Relaxed structures: Mg2Si

A uniaxial stress strained Mg2Si along [001]. Positive strain is tensile. The atoms and the rest of the lattice relaxed, so that the only stress is the imposed one.

Mg2Si (Fm-3m), relaxed in PBEsol+D3(BJ) (GPAW):
{"group": "Fm-3m", "cell": {"a": 6.247}, "sites": [["Mg", "8c", 0.25, 0.25, 0.25], ["Si", "4a", 0, 0, 0]]}

Mg2Si (Fm-3m), -1.2% uniaxial strain along [001], relaxed in HSE06 (VASP):
{"group": "I4/mmm", "cell": {"a": 4.484, "c": 6.253}, "sites": [["Mg", "4d", 0, 0.5, 0.25], ["Si", "2a", 0, 0, 0]]}

Mg2Si (Fm-3m), -1.2% uniaxial strain along [001], relaxed in PBEsol (VASP):
{"group": "I4/mmm", "cell": {"a": 4.482, "c": 6.249}, "sites": [["Mg", "4d", 0, 0.5, 0.25], ["Si", "2a", 0, 0, 0]]}

Mg2Si (Fm-3m), -1.2% uniaxial strain along [001], relaxed in r2SCAN (VASP):
{"group": "I4/mmm", "cell": {"a": 4.483, "c": 6.252}, "sites": [["Mg", "4d", 0, 0.5, 0.25], ["Si", "2a", 0, 0, 0]]}

Mg2Si (Fm-3m), -1.2% uniaxial strain along [001], relaxed in PBEsol+D3(BJ) (GPAW):
{"group": "I4/mmm", "cell": {"a": 4.427, "c": 6.172}, "sites": [["Mg", "4d", 0, 0.5, 0.25], ["Si", "2a", 0, 0, 0]]}

Mg2Si (Fm-3m), -2.4% uniaxial strain along [001], relaxed in HSE06 (VASP):
{"group": "I4/mmm", "cell": {"a": 4.493, "c": 6.177}, "sites": [["Mg", "4d", 0, 0.5, 0.25], ["Si", "2a", 0, 0, 0]]}

Mg2Si (Fm-3m), -2.4% uniaxial strain along [001], relaxed in PBEsol (VASP):
{"group": "I4/mmm", "cell": {"a": 4.492, "c": 6.173}, "sites": [["Mg", "4d", 0, 0.5, 0.25], ["Si", "2a", 0, 0, 0]]}

Mg2Si (Fm-3m), -2.4% uniaxial strain along [001], relaxed in r2SCAN (VASP):
{"group": "I4/mmm", "cell": {"a": 4.492, "c": 6.176}, "sites": [["Mg", "4d", 0, 0.5, 0.25], ["Si", "2a", 0, 0, 0]]}

Mg2Si (Fm-3m), -2.4% uniaxial strain along [001], relaxed in PBEsol+D3(BJ) (GPAW):
{"group": "I4/mmm", "cell": {"a": 4.437, "c": 6.097}, "sites": [["Mg", "4d", 0, 0.5, 0.25], ["Si", "2a", 0, 0, 0]]}

Mg2Si (Fm-3m), -3.6% uniaxial strain along [001], relaxed in HSE06 (VASP):
{"group": "I4/mmm", "cell": {"a": 4.503, "c": 6.101}, "sites": [["Mg", "4d", 0, 0.5, 0.25], ["Si", "2a", 0, 0, 0]]}

Mg2Si (Fm-3m), -3.6% uniaxial strain along [001], relaxed in PBEsol (VASP):
{"group": "I4/mmm", "cell": {"a": 4.503, "c": 6.097}, "sites": [["Mg", "4d", 0, 0.5, 0.25], ["Si", "2a", 0, 0, 0]]}

Mg2Si (Fm-3m), -3.6% uniaxial strain along [001], relaxed in r2SCAN (VASP):
{"group": "I4/mmm", "cell": {"a": 4.502, "c": 6.1}, "sites": [["Mg", "4d", 0, 0.5, 0.25], ["Si", "2a", 0, 0, 0]]}

Mg2Si (Fm-3m), -3.6% uniaxial strain along [001], relaxed in PBEsol+D3(BJ) (GPAW):
{"group": "I4/mmm", "cell": {"a": 4.448, "c": 6.022}, "sites": [["Mg", "4d", 0, 0.5, 0.25], ["Si", "2a", 0, 0, 0]]}

Mg2Si (Fm-3m), -3.6% uniaxial strain along [001], relaxed in SCAN (GPAW):
{"group": "I4/mmm", "cell": {"a": 4.502, "c": 6.101}, "sites": [["Mg", "4d", 0, 0.5, 0.25], ["Si", "2a", 0, 0, 0]]}

Mg2Si (Fm-3m), -3.6% uniaxial strain along [001], other dimensions held, relaxed in HSE06 (VASP):
{"group": "I4/mmm", "cell": {"a": 4.475, "c": 6.101}, "sites": [["Mg", "4d", 0, 0.5, 0.25], ["Si", "2a", 0, 0, 0]]}

Mg2Si (Fm-3m), -3.6% uniaxial strain along [001], other dimensions held, relaxed in PBEsol (VASP):
{"group": "I4/mmm", "cell": {"a": 4.472, "c": 6.097}, "sites": [["Mg", "4d", 0, 0.5, 0.25], ["Si", "2a", 0, 0, 0]]}

Mg2Si (Fm-3m), -3.6% uniaxial strain along [001], other dimensions held, relaxed in r2SCAN (VASP):
{"group": "I4/mmm", "cell": {"a": 4.475, "c": 6.1}, "sites": [["Mg", "4d", 0, 0.5, 0.25], ["Si", "2a", 0, 0, 0]]}

Mg2Si (Fm-3m), -3.6% uniaxial strain along [001], other dimensions held, relaxed in PBEsol+D3(BJ) (GPAW):
{"group": "I4/mmm", "cell": {"a": 4.417, "c": 6.022}, "sites": [["Mg", "4d", 0, 0.5, 0.25], ["Si", "2a", 0, 0, 0]]}
